Relaxed structures: TiGeO4

Biaxial strain was applied to TiGeO4 in the (001) plane. Positive strain is tensile. Indices refer to the conventional cell of the ordered crystal (P-421m). The atoms and the rest of the lattice relaxed, so that the only stress is the imposed one.

TiGeO4 (P-421m), -0.75% biaxial strain in the (001) plane, relaxed in r2SCAN (VASP):
{"group": "P-42_1m", "cell": {"a": 4.462, "c": 5.916}, "sites": [["Ge", "2c", 0, 0.5, 0.8793], ["O", "4e", 0.1918, 0.6918, 0.634], ["O", "4e", 0.1988, 0.6988, 0.1199], ["Ti", "2c", 0, 0.5, 0.3743]]}

TiGeO4 (P-421m), -0.75% biaxial strain in the (001) plane, relaxed in PBE (VASP):
{"group": "P-42_1m", "cell": {"a": 4.517, "c": 5.962}, "sites": [["Ge", "2c", 0, 0.5, 0.8785], ["O", "4e", 0.1917, 0.6917, 0.6325], ["O", "4e", 0.1976, 0.6976, 0.1213], ["Ti", "2c", 0, 0.5, 0.3747]]}

TiGeO4 (P-421m), -1.5% biaxial strain in the (001) plane, relaxed in r2SCAN (VASP):
{"group": "P-42_1m", "cell": {"a": 4.428, "c": 5.949}, "sites": [["Ge", "2c", 0, 0.5, 0.8797], ["O", "4e", 0.1918, 0.6918, 0.6343], ["O", "4e", 0.1989, 0.6989, 0.1198], ["Ti", "2c", 0, 0.5, 0.3746]]}

TiGeO4 (P-421m), -1.5% biaxial strain in the (001) plane, relaxed in PBE (VASP):
{"group": "P-42_1m", "cell": {"a": 4.483, "c": 5.995}, "sites": [["Ge", "2c", 0, 0.5, 0.8788], ["O", "4e", 0.1918, 0.6918, 0.6327], ["O", "4e", 0.1979, 0.6979, 0.1212], ["Ti", "2c", 0, 0.5, 0.375]]}

TiGeO4 (P-421m), -2.25% biaxial strain in the (001) plane, relaxed in r2SCAN (VASP):
{"group": "P-42_1m", "cell": {"a": 4.395, "c": 5.984}, "sites": [["Ge", "2c", 0, 0.5, 0.88], ["O", "4e", 0.1918, 0.6918, 0.6344], ["O", "4e", 0.1989, 0.6989, 0.1198], ["Ti", "2c", 0, 0.5, 0.3749]]}

TiGeO4 (P-421m), -2.25% biaxial strain in the (001) plane, relaxed in PBE (VASP):
{"group": "P-42_1m", "cell": {"a": 4.448, "c": 6.029}, "sites": [["Ge", "2c", 0, 0.5, 0.8792], ["O", "4e", 0.1919, 0.6919, 0.6329], ["O", "4e", 0.198, 0.698, 0.1212], ["Ti", "2c", 0, 0.5, 0.3754]]}

TiGeO4 (P-421m), -2.25% biaxial strain in the (001) plane, other dimensions held, relaxed in r2SCAN (VASP):
{"group": "P-42_1m", "cell": {"a": 4.395, "c": 5.883}, "sites": [["Ge", "2c", 0, 0.5, 0.8801], ["O", "4e", 0.1924, 0.6924, 0.6346], ["O", "4e", 0.1997, 0.6997, 0.1199], ["Ti", "2c", 0, 0.5, 0.375]]}

TiGeO4 (P-421m), -2.25% biaxial strain in the (001) plane, other dimensions held, relaxed in PBE (VASP):
{"group": "P-42_1m", "cell": {"a": 4.448, "c": 5.932}, "sites": [["Ge", "2c", 0, 0.5, 0.8793], ["O", "4e", 0.1924, 0.6924, 0.6331], ["O", "4e", 0.1987, 0.6987, 0.1212], ["Ti", "2c", 0, 0.5, 0.3753]]}
